Crystal record: BaCaO2 (P63/mmc)

This crystal was modelled from BaCaS2 (P63/mmc) by replacing S by O.

Method
We optimised the atoms and lattice with plane-wave r2SCAN, keeping the symmetry. For comparison we relaxed it with the hybrid HSE06 and PBEsol.

Computing times, on virtual CPUs of a shared AMD EPYC server
Method | k-points | One run
r2SCAN | 8×8×2 | 29 s on 1 CPU
PBEsol | 8×8×2 | 17 s on 1 CPU
r2SCAN+D3(BJ)-ATM | 8×8×2 | 11 s on 1 CPU
HISS | 6×6×2 | 37 s on 1 CPU
HSE06 | 6×6×2 | 37 s on 1 CPU
One run is the wall time to compute the 8-atom cell from scratch, at fixed geometry with those k-points, plus any analysis of its bands, orbitals and charges, which differs between methods. Semilocal runs correct the energies, forces and stresses of HISS and HSE06 for a coarse k-mesh, and a single run's time leaves them out.

The HSE06 k-mesh is coarse, which can put its gap about 0.05 eV off.

Structure
The crystal is hexagonal (P63/mmc). Its primitive cell in extended XYZ format, in Å:
8
Lattice="3.5863 0 0 -1.7932 3.1058 0 0 0 12.1572" pbc="T T T"
O 0 2.071 7.413
O 1.793 1.035 4.745
O 1.793 1.035 1.334
O 0 2.071 10.823
Ca 0 0 0
Ca 0 0 6.079
Ba 0 2.071 3.039
Ba 1.793 1.035 9.118

Ba has 6 O at 2.68 Å; Ca has 6 O at 2.46 Å.

Properties
Property | Method and value
Band gap (eV) | r2SCAN gives 3.31, HSE06 gives 4.28, PBEsol gives 2.83
Formation energy (eV/atom) | r2SCAN gives −2.916, HSE06 gives −2.702, PBEsol gives −2.764
Volume per atom (Å³) | r2SCAN gives 16.93, HSE06 gives 16.89, PBEsol gives 16.49
Mean static permittivity | r2SCAN gives 18.1, PBEsol gives 19.9
Bulk modulus (GPa) | HSE06 gives 90, PBEsol gives 92
Harmonic-mean electron mass (m_e) | r2SCAN gives 0.710, HSE06 gives 0.686, PBEsol gives 0.708

In r2SCAN the gap is indirect; the valence edge is mainly O p; the conduction edge is mainly Ba d and Ca d.

Stability
At 0 K, r2SCAN finds no imaginary vibration at the zone centre.